Computed properties of RbSnInF6 (P1)

This crystal was modelled from CsSnAlF6 (P1) by replacing Cs by Rb, then replacing Al by In.

How was it computed?
Structure relaxed by PBEsol in our DFT code. Also run on that structure: the hybrid HSE06 (our DFT code) and the hybrid RS-DDH (our DFT code).

Computing times, on virtual CPUs of a shared AMD EPYC server
Method | k-points | One run
PBEsol (our DFT code) | 5×5×5 | 83 s on 1 CPU
r2SCAN (our DFT code) | 5×5×5 | 43 s on 1 CPU
HSE06 (our DFT code) | 3×3×3 | 52 s on 1 CPU
RS-DDH (our DFT code) | 3×3×3 | 63 s on 1 CPU
HSE06+BSE (VASP) | 5×5×5 | not given
One run is the wall time to compute the 9-atom cell from scratch, at fixed geometry with those k-points, plus any analysis of its bands, orbitals and charges, which differs between methods. One run of RS-DDH (our DFT code) leaves out the run for its permittivity. The time of a method with +BSE in its name includes its semilocal bands and screening, but not the run whose gap it borrows.

RS-DDH is a range-separated dielectric-dependent hybrid on PBE, with a quarter of exact exchange within the Thomas-Fermi range and a share 1/ε∞ beyond it. By the cell's electronic permittivity in r2SCAN, 1/ε∞ is 41.3%.

Where are the atoms?
The crystal is triclinic (P1). Its primitive cell in POSCAR format:
RbSnInF6
1.0
6.0009 0.011 -0.0225
2.8696 5.2308 -0.0895
-0.0224 -0.0734 5.2024
F In Sn Rb
6 1 1 1
Direct
0.9781 0.5368 0.7911
0.1014 0.2866 0.328
0.2325 0.7145 0.4343
0.465 0.0085 0.7606
0.5365 0.4904 0.8156
0.6564 0.2468 0.3759
0.3211 0.356 0.5837
0.6611 0.6291 0.4883
0.0053 0.9963 0.9748

In has 6 F at 2.04 to 2.16 Å; Sn has 6 F at 2.20 to 2.56 Å.

What does the calculation predict?
Property | Method and value
Band gap (eV) | PBEsol gives 3.75, HSE06 gives 5.05, RS-DDH gives 6.95
Formation energy (eV/atom) | PBEsol gives −2.491
Volume per atom (Å³) | PBEsol gives 18.12
Mean static permittivity | PBEsol gives 14.1
Bulk modulus (GPa) | PBEsol gives 14
Harmonic-mean electron mass (m_e) | PBEsol gives 1.072
Harmonic-mean hole mass (m_e) | PBEsol gives 3.15
Long-wavelength refractive index | PBEsol gives 1.60
Shear modulus (GPa) | PBEsol gives 9
Debye temperature from elasticity (K) | PBEsol gives 179
Highest TO phonon at Γ (cm⁻¹) | PBEsol gives 488

In PBEsol the gap is indirect; the valence edge is mainly F p and Sn s. Excitons were added by the Bethe-Salpeter equation (HSE06+BSE, in VASP), on PBEsol bands moved rigidly to the gap of HSE06. In tests, such excitons' binding energies lay up to 35% above those of published calculations. The ions are held still. In a polar crystal their screening weakens the real binding, at times severalfold if it is well under 1 eV. The equation's k-mesh and limited bands can put its refractive index 5% off, or 10% near the absorption edge. HSE06's gap is often 1 to 3 eV too narrow in a wide-gap crystal, and about 1 eV in a thin film, which puts the excitons too low by as much, and an index up to 15% too high. In HSE06+BSE, the lowest direct exciton's binding energy is 1.45 eV, the lowest bright exciton's energy is 3.76 eV and the mean refractive index at 589 nm is 1.77. The binding energy counts from the smallest direct gap, and that exciton is bright.

What is known of its stability?
At 0 K, PBEsol finds no imaginary vibration at the zone centre. r2SCAN in our DFT code and the machine-learned potential PET-MAD-S 1.6 relax the crystal into a higher symmetry, or very nearly so.